Relaxed structures: Ta2Mo3C2N3

In Ta2Mo3C2N3, every Mo atom was replaced by Ti, V or Nb. Each began in the structure of Ta2Mo3C2N3, and the atoms and the lattice relaxed within its symmetry.

Ta2Mo3C2N3 (P-6m2), relaxed in PBEsol (our DFT code):
{"group": "P-6m2", "cell": {"a": 2.913, "c": 14.106}, "sites": [["C", "2i", "2/3", "1/3", 0.0981], ["Mo", "1a", 0, 0, 0], ["Mo", "2g", 0, 0, 0.4025], ["N", "1f", "2/3", "1/3", 0.5], ["N", "2i", "2/3", "1/3", 0.3063], ["Ta", "2g", 0, 0, 0.2007]]}

Ta2Mo3C2N3 (P-6m2), relaxed in vdW-DF-cx (VASP):
{"group": "P-6m2", "cell": {"a": 2.92, "c": 14.169}, "sites": [["C", "2i", "2/3", "1/3", 0.0981], ["Mo", "1a", 0, 0, 0], ["Mo", "2g", 0, 0, 0.4025], ["N", "1f", "2/3", "1/3", 0.5], ["N", "2i", "2/3", "1/3", 0.3064], ["Ta", "2g", 0, 0, 0.2006]]}

Ta2Mo3C2N3 (P-6m2), relaxed in r2SCAN+D3(BJ) (our DFT code):
{"group": "P-6m2", "cell": {"a": 2.919, "c": 14.143}, "sites": [["C", "2i", "2/3", "1/3", 0.0983], ["Mo", "1a", 0, 0, 0], ["Mo", "2g", 0, 0, 0.4023], ["N", "1f", "2/3", "1/3", 0.5], ["N", "2i", "2/3", "1/3", 0.3066], ["Ta", "2g", 0, 0, 0.2002]]}

Ta2Mo3C2N3 (P-6m2), relaxed in HSE06 (our DFT code):
{"group": "P-6m2", "cell": {"a": 2.912, "c": 14.118}, "sites": [["C", "2i", "2/3", "1/3", 0.0978], ["Mo", "1a", 0, 0, 0], ["Mo", "2g", 0, 0, 0.4025], ["N", "1f", "2/3", "1/3", 0.5], ["N", "2i", "2/3", "1/3", 0.3085], ["Ta", "2g", 0, 0, 0.2002]]}

Ta2Ti3C2N3 (P-6m2), spin-polarized, relaxed in PBEsol (our DFT code):
{"group": "P-6m2", "cell": {"a": 2.945, "c": 13.756}, "sites": [["C", "2i", "2/3", "1/3", 0.1015], ["N", "1f", "2/3", "1/3", 0.5], ["N", "2i", "2/3", "1/3", 0.3066], ["Ta", "2g", 0, 0, 0.2016], ["Ti", "1a", 0, 0, 0], ["Ti", "2g", 0, 0, 0.4036]]}

Ta2Ti3C2N3 (P-6m2), spin-polarized, relaxed in vdW-DF-cx (VASP):
{"group": "P-6m2", "cell": {"a": 2.953, "c": 13.813}, "sites": [["C", "2i", "2/3", "1/3", 0.1012], ["N", "1f", "2/3", "1/3", 0.5], ["N", "2i", "2/3", "1/3", 0.3068], ["Ta", "2g", 0, 0, 0.2016], ["Ti", "1a", 0, 0, 0], ["Ti", "2g", 0, 0, 0.4036]]}

Ta2Ti3C2N3 (P-6m2), spin-polarized, relaxed in r2SCAN+D3(BJ) (our DFT code):
{"group": "P-6m2", "cell": {"a": 2.952, "c": 13.823}, "sites": [["C", "2i", "2/3", "1/3", 0.1006], ["N", "1f", "2/3", "1/3", 0.5], ["N", "2i", "2/3", "1/3", 0.3048], ["Ta", "2g", 0, 0, 0.2005], ["Ti", "1a", 0, 0, 0], ["Ti", "2g", 0, 0, 0.4027]]}

Ta2Ti3C2N3 (P-6m2), spin-polarized, relaxed in HSE06 (our DFT code):
{"group": "P-6m2", "cell": {"a": 2.952, "c": 13.82}, "sites": [["C", "2i", "2/3", "1/3", 0.1001], ["N", "1f", "2/3", "1/3", 0.5], ["N", "2i", "2/3", "1/3", 0.3047], ["Ta", "2g", 0, 0, 0.2003], ["Ti", "1a", 0, 0, 0], ["Ti", "2g", 0, 0, 0.4026]]}

Ta2V3C2N3 (P-6m2), relaxed in PBEsol (our DFT code):
{"group": "P-6m2", "cell": {"a": 2.854, "c": 13.592}, "sites": [["C", "2i", "2/3", "1/3", 0.096], ["N", "1f", "2/3", "1/3", 0.5], ["N", "2i", "2/3", "1/3", 0.3112], ["Ta", "2g", 0, 0, 0.2018], ["V", "1a", 0, 0, 0], ["V", "2g", 0, 0, 0.4049]]}

Ta2V3C2N3 (P-6m2), relaxed in vdW-DF-cx (VASP):
{"group": "P-6m2", "cell": {"a": 2.862, "c": 13.65}, "sites": [["C", "2i", "2/3", "1/3", 0.0958], ["N", "1f", "2/3", "1/3", 0.5], ["N", "2i", "2/3", "1/3", 0.3113], ["Ta", "2g", 0, 0, 0.2018], ["V", "1a", 0, 0, 0], ["V", "2g", 0, 0, 0.405]]}

Ta2V3C2N3 (P-6m2), relaxed in r2SCAN+D3(BJ) (our DFT code):
{"group": "P-6m2", "cell": {"a": 2.86, "c": 13.609}, "sites": [["C", "2i", "2/3", "1/3", 0.0958], ["N", "1f", "2/3", "1/3", 0.5], ["N", "2i", "2/3", "1/3", 0.3109], ["Ta", "2g", 0, 0, 0.2015], ["V", "1a", 0, 0, 0], ["V", "2g", 0, 0, 0.4049]]}

Ta2V3C2N3 (P-6m2), relaxed in HSE06 (our DFT code):
{"group": "P-6m2", "cell": {"a": 2.855, "c": 13.581}, "sites": [["C", "2i", "2/3", "1/3", 0.095], ["N", "1f", "2/3", "1/3", 0.5], ["N", "2i", "2/3", "1/3", 0.3114], ["Ta", "2g", 0, 0, 0.2015], ["V", "1a", 0, 0, 0], ["V", "2g", 0, 0, 0.4052]]}

Ta2Nb3C2N3 (P-6m2), relaxed in PBEsol (our DFT code):
{"group": "P-6m2", "cell": {"a": 2.97, "c": 14.27}, "sites": [["C", "2i", "2/3", "1/3", 0.103], ["N", "1f", "2/3", "1/3", 0.5], ["N", "2i", "2/3", "1/3", 0.3026], ["Nb", "1a", 0, 0, 0], ["Nb", "2g", 0, 0, 0.4004], ["Ta", "2g", 0, 0, 0.1995]]}

Ta2Nb3C2N3 (P-6m2), relaxed in vdW-DF-cx (VASP):
{"group": "P-6m2", "cell": {"a": 2.976, "c": 14.322}, "sites": [["C", "2i", "2/3", "1/3", 0.1029], ["N", "1f", "2/3", "1/3", 0.5], ["N", "2i", "2/3", "1/3", 0.3028], ["Nb", "1a", 0, 0, 0], ["Nb", "2g", 0, 0, 0.4005], ["Ta", "2g", 0, 0, 0.1995]]}

Ta2Nb3C2N3 (P-6m2), relaxed in r2SCAN+D3(BJ) (our DFT code):
{"group": "P-6m2", "cell": {"a": 2.977, "c": 14.303}, "sites": [["C", "2i", "2/3", "1/3", 0.1032], ["N", "1f", "2/3", "1/3", 0.5], ["N", "2i", "2/3", "1/3", 0.3023], ["Nb", "1a", 0, 0, 0], ["Nb", "2g", 0, 0, 0.4003], ["Ta", "2g", 0, 0, 0.199]]}

Ta2Nb3C2N3 (P-6m2), relaxed in HSE06 (our DFT code):
{"group": "P-6m2", "cell": {"a": 2.975, "c": 14.268}, "sites": [["C", "2i", "2/3", "1/3", 0.1026], ["N", "1f", "2/3", "1/3", 0.5], ["N", "2i", "2/3", "1/3", 0.3025], ["Nb", "1a", 0, 0, 0], ["Nb", "2g", 0, 0, 0.4004], ["Ta", "2g", 0, 0, 0.1989]]}

Ta2Nb3C2N3 (P-6m2), held on the lattice of Ta2Mo3C2N3, relaxed in r2SCAN (our DFT code):
{"group": "P-6m2", "cell": {"a": 2.929, "c": 14.181}, "sites": [["C", "2i", "2/3", "1/3", 0.1029], ["N", "1f", "2/3", "1/3", 0.5], ["N", "2i", "2/3", "1/3", 0.3021], ["Nb", "1a", 0, 0, 0], ["Nb", "2g", 0, 0, 0.4003], ["Ta", "2g", 0, 0, 0.1992]]}

Ta2Nb3C2N3 (P-6m2), held on the lattice of Ta2Mo3C2N3, relaxed in PBEsol (our DFT code):
{"group": "P-6m2", "cell": {"a": 2.913, "c": 14.106}, "sites": [["C", "2i", "2/3", "1/3", 0.1027], ["N", "1f", "2/3", "1/3", 0.5], ["N", "2i", "2/3", "1/3", 0.3025], ["Nb", "1a", 0, 0, 0], ["Nb", "2g", 0, 0, 0.4004], ["Ta", "2g", 0, 0, 0.1997]]}

Ta2Nb3C2N3 (P-6m2), held on the lattice of Ta2Mo3C2N3, relaxed in vdW-DF-cx (VASP):
{"group": "P-6m2", "cell": {"a": 2.92, "c": 14.168}, "sites": [["C", "2i", "2/3", "1/3", 0.1025], ["N", "1f", "2/3", "1/3", 0.5], ["N", "2i", "2/3", "1/3", 0.3027], ["Nb", "1a", 0, 0, 0], ["Nb", "2g", 0, 0, 0.4005], ["Ta", "2g", 0, 0, 0.1997]]}

Ta2Nb3C2N3 (P-6m2), held on the lattice of Ta2Mo3C2N3, relaxed in r2SCAN+D3(BJ) (our DFT code):
{"group": "P-6m2", "cell": {"a": 2.919, "c": 14.142}, "sites": [["C", "2i", "2/3", "1/3", 0.1028], ["N", "1f", "2/3", "1/3", 0.5], ["N", "2i", "2/3", "1/3", 0.3021], ["Nb", "1a", 0, 0, 0], ["Nb", "2g", 0, 0, 0.4003], ["Ta", "2g", 0, 0, 0.1993]]}

Ta2Nb3C2N3 (P-6m2), held on the lattice of Ta2Mo3C2N3, relaxed in HSE06 (our DFT code):
{"group": "P-6m2", "cell": {"a": 2.913, "c": 14.117}, "sites": [["C", "2i", "2/3", "1/3", 0.1023], ["N", "1f", "2/3", "1/3", 0.5], ["N", "2i", "2/3", "1/3", 0.3024], ["Nb", "1a", 0, 0, 0], ["Nb", "2g", 0, 0, 0.4004], ["Ta", "2g", 0, 0, 0.1992]]}
